Relaxed structures: La2Ag3GaAl4

One point defect at a time was put into La2Ag3GaAl4: Al vacancy (site 3 of 3); La vacancy; Al-on-La antisite. The perfect cell has 30 atoms. Its lattice was held, and the atoms relaxed.

A neutral Al vacancy (site 3 of 3) in La2Ag3GaAl4 (P-4m2), 30-atom cell, relaxed in r2SCAN:
29
Lattice="4.4305 4.4305 0 -8.861 4.4305 0 0 0 10.7476" pbc="T T T"
Ag -4.431 4.431 0.016
Ga -2.215 6.646 0.008
Al 2.215 4.431 1.337
Al -2.22 4.378 1.407
Al -6.641 4.483 1.407
La -4.398 6.649 2.628
La -0.033 6.643 2.628
La 0 2.215 2.667
Ag 2.215 4.431 3.937
Ag -6.654 4.448 3.981
Ag -2.207 4.413 3.981
Al -2.236 2.2 5.4
Al -4.431 4.431 5.4
Al 0.015 4.45 5.401
Al -2.215 6.646 5.379
Al -6.625 6.661 5.4
Al -4.446 8.841 5.401
Ag 0 2.215 6.768
Ag -4.418 6.646 6.829
Ag -0.013 6.645 6.829
La -6.637 4.431 8.131
La -2.224 4.43 8.131
La 2.215 4.431 8.118
Al 0.054 6.597 9.399
Al -4.484 6.695 9.399
Ga -2.012 2.218 10.632
Ga 2.012 2.213 10.632
Ag 0.031 0.186 10.706
Ag -0.031 4.244 10.706

A neutral Al vacancy (site 3 of 3) in La2Ag3GaAl4 (P-4m2), 30-atom cell, relaxed in PBEsol:
29
Lattice="4.3949 4.3949 0 -8.7898 4.3949 0 0 0 10.6354" pbc="T T T"
Ag -4.395 4.395 0.013
Ga -2.197 6.592 0
Al 2.197 4.395 1.325
Al -2.211 4.336 1.398
Al -6.579 4.454 1.398
La 0 2.197 2.617
La -4.361 6.597 2.616
La -0.034 6.588 2.616
Ag -6.609 4.422 3.942
Ag -2.181 4.368 3.942
Ag 2.197 4.395 3.903
Al -4.395 4.395 5.332
Al -2.197 6.592 5.311
Al -0.014 0.043 5.365
Al -2.156 2.184 5.365
Al 2.156 2.211 5.365
Al 0.014 4.351 5.365
Ag -4.399 6.606 6.726
Ag 0.004 6.578 6.726
Ag 0 2.197 6.878
La -6.572 4.367 8.032
La -2.217 4.423 8.032
La 2.197 4.395 8.034
Al -4.317 2.162 9.283
Al -4.473 6.628 9.283
Ga -1.928 2.2 10.467
Ga 1.928 2.195 10.467
Ag 0.035 0.158 10.581
Ag -0.035 4.236 10.581

A neutral La vacancy in La2Ag3GaAl4 (P-4m2), 30-atom cell, relaxed in r2SCAN:
29
Lattice="4.4305 4.4305 0 -8.861 4.4305 0 0 0 10.7476" pbc="T T T"
Ag -4.431 4.431 -0.001
Ga -2.215 6.646 0.032
Al -2.176 4.371 1.426
Al -6.685 4.49 1.426
Al 2.215 4.431 1.478
La -4.429 2.231 2.655
La -4.432 6.63 2.655
Ag -6.65 4.425 3.973
Ag -2.211 4.436 3.973
Ag 2.215 4.431 4.003
Al -2.217 2.226 5.377
Al -8.854 4.43 5.377
Al -4.431 4.431 5.372
Al -0.007 4.431 5.377
Al -6.644 6.635 5.377
Al -2.215 6.646 5.37
Ag -4.452 2.232 6.772
Ag 0 2.215 6.763
Ag -4.409 6.629 6.772
La -6.646 4.435 8.108
La -2.215 4.426 8.108
La 2.215 4.431 8.069
Al -4.433 2.218 9.314
Al 0 2.215 9.301
Al -4.428 6.643 9.314
Ga -2.212 2.173 10.731
Ga 2.212 2.257 10.731
Ag 0.032 4.422 10.729
Ag 4.398 4.439 10.729

A neutral La vacancy in La2Ag3GaAl4 (P-4m2), 30-atom cell, relaxed in PBEsol:
29
Lattice="4.3949 4.3949 0 -8.7898 4.3949 0 0 0 10.6354" pbc="T T T"
Ag -4.395 4.395 0.003
Ga -2.197 6.592 0.036
Al -2.154 4.328 1.412
Al -6.636 4.461 1.412
Al 2.197 4.395 1.488
La -4.402 2.215 2.631
La -4.388 6.574 2.631
Ag -6.597 4.392 3.928
Ag -2.193 4.398 3.928
Ag 2.197 4.395 3.98
Al -2.198 2.212 5.327
Al -8.778 4.396 5.328
Al -4.395 4.395 5.311
Al -0.012 4.394 5.328
Al -6.592 6.578 5.327
Al -2.197 6.592 5.308
Ag -4.418 2.216 6.693
Ag 0 2.197 6.699
Ag -4.371 6.574 6.693
La -6.594 4.4 8.023
La -2.196 4.389 8.023
La 2.197 4.395 7.979
Al -4.404 2.207 9.199
Al 0 2.197 9.204
Al -4.386 6.582 9.199
Ga -2.207 2.143 10.61
Ga 2.207 2.252 10.61
Ag 0.043 4.399 10.614
Ag 4.352 4.391 10.614

A neutral Al-on-La antisite in La2Ag3GaAl4 (P-4m2), 30-atom cell, relaxed in r2SCAN:
30
Lattice="4.4305 4.4305 0 -8.861 4.4305 0 0 0 10.7476" pbc="T T T"
Ga -6.601 6.685 0.023
Ga -2.312 6.753 0.011
Ag 0.12 4.3 0.083
Al -2.241 4.448 1.28
Al -6.781 4.542 1.536
Al 2.417 4.557 1.493
La -4.439 2.264 2.566
Al 0.116 3.493 2.702
La -4.453 6.58 2.72
Ag -2.151 4.31 3.837
Ag 2.19 4.394 4.02
Ag -6.621 4.321 4.081
Al -4.305 4.318 5.342
Al -0.042 0.029 5.366
Al -2.219 2.186 5.398
Al 2.097 2.168 5.367
Al -0.044 4.371 5.418
Al -2.185 6.46 5.35
Ag -4.442 6.575 6.647
Ag -0.032 6.594 6.813
Ag -0.039 2.181 6.852
La -6.674 4.364 8.004
La 2.189 4.393 8.08
La -2.216 4.33 8.175
Al -4.459 6.559 9.19
Al 0.019 2.101 9.373
Al -0.085 6.565 9.365
Ga -2.259 2.174 10.689
Ag -4.571 4.417 10.721
Ag -4.411 8.696 10.694

A neutral Al-on-La antisite in La2Ag3GaAl4 (P-4m2), 30-atom cell, relaxed in PBEsol:
30
Lattice="4.3949 4.3949 0 -8.7898 4.3949 0 0 0 10.6354" pbc="T T T"
Ga -2.319 6.763 0.03
Ga 2.265 2.317 0.061
Ag 0.183 4.29 0.089
Al -2.227 4.433 1.208
Al -6.811 4.589 1.563
Al 2.505 4.641 1.557
La -4.423 2.222 2.531
Al 0.182 3.321 2.621
La -4.414 6.518 2.698
Ag -2.111 4.244 3.739
Ag 2.157 4.359 4.018
Ag -6.557 4.266 4.057
Al -0.035 0.025 5.321
Al 2.077 2.138 5.319
Al -2.209 2.181 5.347
Al -4.249 4.265 5.267
Al -2.161 6.371 5.276
Al -0.065 4.333 5.37
Ag -4.402 6.505 6.555
Ag -0.04 6.541 6.747
Ag -0.045 2.164 6.792
La -6.631 4.318 7.908
La 2.174 4.36 7.976
La -2.207 4.283 8.108
Al -4.432 6.477 9.069
Al 0.036 2.086 9.294
Al -0.118 6.505 9.267
Ga -2.261 2.157 10.548
Ag -4.595 4.376 10.623
Ag -4.394 8.6 10.555
